Computed properties of FePdSe4 (R-3)

FePdSe4 was derived from FeNiSe4 (P21/c) by replacing Ni by Pd, then rearranging the Fe and Pd atoms into a pattern of space group R-3.

Structure relaxed by r2SCAN in our DFT code. Also run on that structure: the hybrid HSE06 (our DFT code). Relaxed separately: PBEsol (our DFT code) and the machine-learned potential PET-OMat-S.

Computing times, on virtual CPUs of a shared AMD EPYC server
Method | k-points | One run
r2SCAN (our DFT code) | 6×5×5 | 3.1 min on 8 CPUs
r2SCAN (VASP) | 6×5×5 | not given
PBEsol (our DFT code) | 6×5×5 | 2.9 min on 12 CPUs
r2SCAN+rVV10 (our DFT code) | 6×5×5 | 3.3 min on 6 CPUs
HSE06 (our DFT code) | 6×5×5 | 6.5 min on 16 CPUs
HISS (our DFT code) | 6×5×5 | 5.3 min on 16 CPUs
PET-OMat-S | n/a | under 1 s on 1 CPU
PBEsol+DMFT (w2dynamics) | 4×4×4 | not given
One run is the wall time to compute the 24-atom cell from scratch, at fixed geometry with those k-points, plus any analysis of its bands, orbitals and charges, which differs between methods. DMFT's k-points and times are for primitive cells, which can have fewer atoms, and one run covers its bands and all the iterations of its loop.

The properties listed below are for a state with no moment on Fe. HSE06 tends to make a metal's bands too wide and its moments too large, so a GGA is often nearer to measurement. The density of states is a broadened average over interpolated bands, and can be 20% or more from the value at the Fermi level itself.

{"space_group": "R-3 (No. 148, hexagonal axes)", "abc_angstrom": [8.52, 8.52, 20.686], "angles": [90, 90, 120], "sites": [["Fe", "9d", 0, 0.5, 0.5], ["Pd", "9e", 0, 0.5, 0], ["Fe", "3a", 0, 0, 0], ["Pd", "3b", 0, 0, 0.5], ["Se", "18f", 0.0043, 0.2374, 0.0667], ["Se", "18f", 0.0619, 0.4084, 0.2261], ["Se", "6c", 0, 0, 0.3107], ["Se", "6c", 0, 0, 0.1918]]}

At 0 K, PET-OMat-S finds no imaginary vibration at the zone centre. In r2SCAN another ordering, of space group P21/c, lies 15 meV/atom lower.

Method | Formation energy (eV/atom) | Volume per atom (Å³) | Bulk modulus (GPa) | Density of states within 0.4 eV of E_F (states/eV per atom)
r2SCAN | −0.222 | 18.06 | n/a | 0.58
HSE06 | n/a | n/a | n/a | 0.38
PBEsol | −0.334 | 17.31 | n/a | 0.65
PET-OMat-S | −0.271 | 18.27 | 97 | n/a

It has no band gap in r2SCAN, and the states at the Fermi level are mainly Se p, Fe d and Pd d. It has none in HSE06 or HISS either. Dynamical mean-field theory (PBEsol+DMFT in w2dynamics; U = 6.6 eV and J = 0.82 eV on Fe d; U = 5.1 eV and J = 0.7 eV on Pd d; a static U of 3 eV on Se p) describes the paramagnet at 600 K. Such results depend on U and J, and some true Mott insulators stay metals. The paramagnet is a Fermi liquid. It has a mass enhancement of 1.5 and no large unscreened d moment.